Crystal record: CsFe2F7 (I4/mcm)

The starting structure is that of CsSb2F7 (C2/c), with Sb replaced by Fe.

Method
VASP relaxed the atoms and the lattice in PBE+U, with PBE PAW potentials (F, Fe_pv, Cs_sv), a 520 eV cutoff, Gaussian smearing of 0.05 eV, U = 5.3 eV on Fe d and 4×4×4 k-points along the computed cell's own vectors. r2SCAN was run once at that geometry, with no U, from the same starting spins. The spins are collinear and spin–orbit coupling is left out, so no moment has an orbital part. An atom's moment is the part within a sphere round it, so the atoms' moments needn't add up to the cell's. In a test, such moments on V to Ni lay typically 0.2 to 0.4 μB from measured ordered moments. In a test, a search of spin orders like the one below ended with antiparallel spins for three in four known antiferromagnets, and with parallel ones for seven in eight ferromagnets.

Computing times, on virtual CPUs of a shared Intel Xeon server
Method | k-points | Work | Runs | Total CPU time
PBE+U (VASP) | 4×4×4 | 1 cell of 20 atoms, relaxed | 13 | 14 h
r2SCAN (VASP) | 4×4×4 | 1 cell of 20 atoms, fixed geometry | 1 | 4.4 h
A total includes any relaxation, mostly from another method's geometry, and further runs for band edges, spin states, other properties or references, whose cells and meshes can differ.

The atoms moved far, or the cell changed much in shape, as it relaxed. So its bonds may not be those of the starting structure. The PBE+U formation energy is against the pure elements, each relaxed by the same method but with no U on Fe. It includes the fitted corrections of Wang et al. (2021) that the Materials Project uses: −0.462 eV for each F and −2.256 eV for each Fe. In a test on known compounds, such values lay typically 0.05 eV per atom from measured enthalpies, and over 0.18 in one case of ten. It doesn't show whether the crystal is stable against other compounds.

Structure
The crystal is tetragonal (I4/mcm). Its 20-atom cell in fractional coordinates:
a, b, c = 11.333, 11.333, 5.542 Å; α, β, γ = 75.85°, 75.85°, 28.3°
F 0.5639 0.6201 0.9361
F 0.0639 0.1201 0.8799
F 0.4311 0.9311 0.5689
F 0.6201 0.5639 0.4361
F 0.9311 0.4311 0.0689
F 0.9361 0.8799 0.1201
F 0.4361 0.3799 0.0639
F 0.5689 0.0689 0.4311
F 0.25 0.75 0.75
F 0.75 0.25 0.25
F 0.0689 0.5689 0.9311
F 0.1201 0.0639 0.3799
F 0.8799 0.9361 0.6201
F 0.3799 0.4361 0.5639
Fe 0.1585 0.6585 0.8415
Fe 0.6585 0.1585 0.3415
Fe 0.3415 0.8415 0.6585
Fe 0.8415 0.3415 0.1585
Cs 0 0.5 0.5
Cs 0.5 0 0

Spin moments in μB, in the same order of atoms:
PBE+U: 0.00 0.00 −0.11 0.00 0.11 0.00 0.00 −0.11 0.00 0.00 0.11 0.00 0.00 0.00 4.41 −4.41 −4.41 4.41 0.00 0.00
r2SCAN: 0.00 0.00 −0.13 0.00 0.13 0.00 0.00 −0.13 0.00 0.00 0.13 0.00 0.00 0.00 4.24 −4.24 −4.24 4.24 0.00 0.00

Results
Net spin moment of the 20-atom cell: PBE+U gives 0.00 μB, r2SCAN gives 0.00 μB
Formation energy: PBE+U gives −2.788 eV/atom
Volume: PBE+U gives 16.33 Å³ per atom

In PBE+U the state given has antiparallel spins that cancel, and a gap at the computed k-points. Its spins started with sizes of 5 μB on Fe. The crystal was first relaxed from a start with parallel spins, and two other patterns of signs were then tried at that geometry. The lower lay 99 meV per atom of Fe below the first state, so it was relaxed in its turn and is the one given. The first had parallel spins, with a net moment of 20.00 μB for this cell. An order that wasn't tried may lie lower. The relaxation kept the symmetry of the atoms and their starting spins. Any distortions of under 0.02 Å were then averaged out. The crystal started in the space group C2/c and ended in I4/mcm. That change may belong to this one state at 0 K, and need not be seen in a sample.